Relaxed structures: NiAg2CuIn2

Biaxial strain was applied to NiAg2CuIn2 in the (0001) plane. Positive strain is tensile. The atoms and the rest of the lattice relaxed, so that the only stress is the imposed one.

NiAg2CuIn2 (P3m1), unstable to distortion according to a learned potential, relaxed in PBEsol (GPAW):
{"group": "P3m1", "cell": {"a": 4.476, "c": 5.554}, "sites": [["Ag", "1b", "1/3", "2/3", 0.0093], ["Ag", "1c", "2/3", "1/3", 0.8178], ["Cu", "1b", "1/3", "2/3", 0.4901], ["In", "1a", 0, 0, 0.6782], ["In", "1c", "2/3", "1/3", 0.3064], ["Ni", "1a", 0, 0, 0.1982]]}

NiAg2CuIn2 (P3m1), -1.5% biaxial strain in the (0001) plane, relaxed in r2SCAN (VASP):
{"group": "P3m1", "cell": {"a": 4.442, "c": 5.705}, "sites": [["Ag", "1b", "1/3", "2/3", 0.0108], ["Ag", "1c", "2/3", "1/3", 0.8256], ["Cu", "1b", "1/3", "2/3", 0.4825], ["In", "1a", 0, 0, 0.6704], ["In", "1c", "2/3", "1/3", 0.3103], ["Ni", "1a", 0, 0, 0.2005]]}

NiAg2CuIn2 (P3m1), -1.5% biaxial strain in the (0001) plane, relaxed in PBEsol (GPAW):
{"group": "P3m1", "cell": {"a": 4.409, "c": 5.633}, "sites": [["Ag", "1b", "1/3", "2/3", 0.0105], ["Ag", "1c", "2/3", "1/3", 0.8223], ["Cu", "1b", "1/3", "2/3", 0.4865], ["In", "1a", 0, 0, 0.6737], ["In", "1c", "2/3", "1/3", 0.308], ["Ni", "1a", 0, 0, 0.199]]}

NiAg2CuIn2 (P3m1), -3% biaxial strain in the (0001) plane, relaxed in r2SCAN (VASP):
{"group": "P3m1", "cell": {"a": 4.374, "c": 5.801}, "sites": [["Ag", "1b", "1/3", "2/3", 0.014], ["Ag", "1c", "2/3", "1/3", 0.8289], ["Cu", "1b", "1/3", "2/3", 0.4805], ["In", "1a", 0, 0, 0.665], ["In", "1c", "2/3", "1/3", 0.3106], ["Ni", "1a", 0, 0, 0.201]]}

NiAg2CuIn2 (P3m1), -3% biaxial strain in the (0001) plane, relaxed in PBEsol (GPAW):
{"group": "P3m1", "cell": {"a": 4.342, "c": 5.73}, "sites": [["Ag", "1b", "1/3", "2/3", 0.0128], ["Ag", "1c", "2/3", "1/3", 0.8268], ["Cu", "1b", "1/3", "2/3", 0.4828], ["In", "1a", 0, 0, 0.6684], ["In", "1c", "2/3", "1/3", 0.3093], ["Ni", "1a", 0, 0, 0.1999]]}

NiAg2CuIn2 (P3m1), -4.5% biaxial strain in the (0001) plane, relaxed in r2SCAN (VASP):
{"group": "P3m1", "cell": {"a": 4.307, "c": 5.979}, "sites": [["Ag", "1b", "1/3", "2/3", 0.0185], ["Ag", "1c", "2/3", "1/3", 0.8332], ["Cu", "1b", "1/3", "2/3", 0.4728], ["In", "1a", 0, 0, 0.6584], ["In", "1c", "2/3", "1/3", 0.3092], ["Ni", "1a", 0, 0, 0.2078]]}

NiAg2CuIn2 (P3m1), -4.5% biaxial strain in the (0001) plane, relaxed in PBEsol (GPAW):
{"group": "P3m1", "cell": {"a": 4.275, "c": 5.866}, "sites": [["Ag", "1b", "1/3", "2/3", 0.0169], ["Ag", "1c", "2/3", "1/3", 0.831], ["Cu", "1b", "1/3", "2/3", 0.4787], ["In", "1a", 0, 0, 0.6622], ["In", "1c", "2/3", "1/3", 0.3089], ["Ni", "1a", 0, 0, 0.2022]]}

NiAg2CuIn2 (P3m1), -4.5% biaxial strain in the (0001) plane, other dimensions held, relaxed in r2SCAN (VASP):
{"group": "P3m1", "cell": {"a": 4.307, "c": 5.618}, "sites": [["Ag", "1b", "1/3", "2/3", 0.0135], ["Ag", "1c", "2/3", "1/3", 0.8292], ["Cu", "1b", "1/3", "2/3", 0.488], ["In", "1a", 0, 0, 0.6653], ["In", "1c", "2/3", "1/3", 0.3146], ["Ni", "1a", 0, 0, 0.1893]]}

NiAg2CuIn2 (P3m1), -4.5% biaxial strain in the (0001) plane, other dimensions held, relaxed in PBEsol (GPAW):
{"group": "P3m1", "cell": {"a": 4.275, "c": 5.554}, "sites": [["Ag", "1b", "1/3", "2/3", 0.0129], ["Ag", "1c", "2/3", "1/3", 0.8271], ["Cu", "1b", "1/3", "2/3", 0.4899], ["In", "1a", 0, 0, 0.6678], ["In", "1c", "2/3", "1/3", 0.3132], ["Ni", "1a", 0, 0, 0.1891]]}
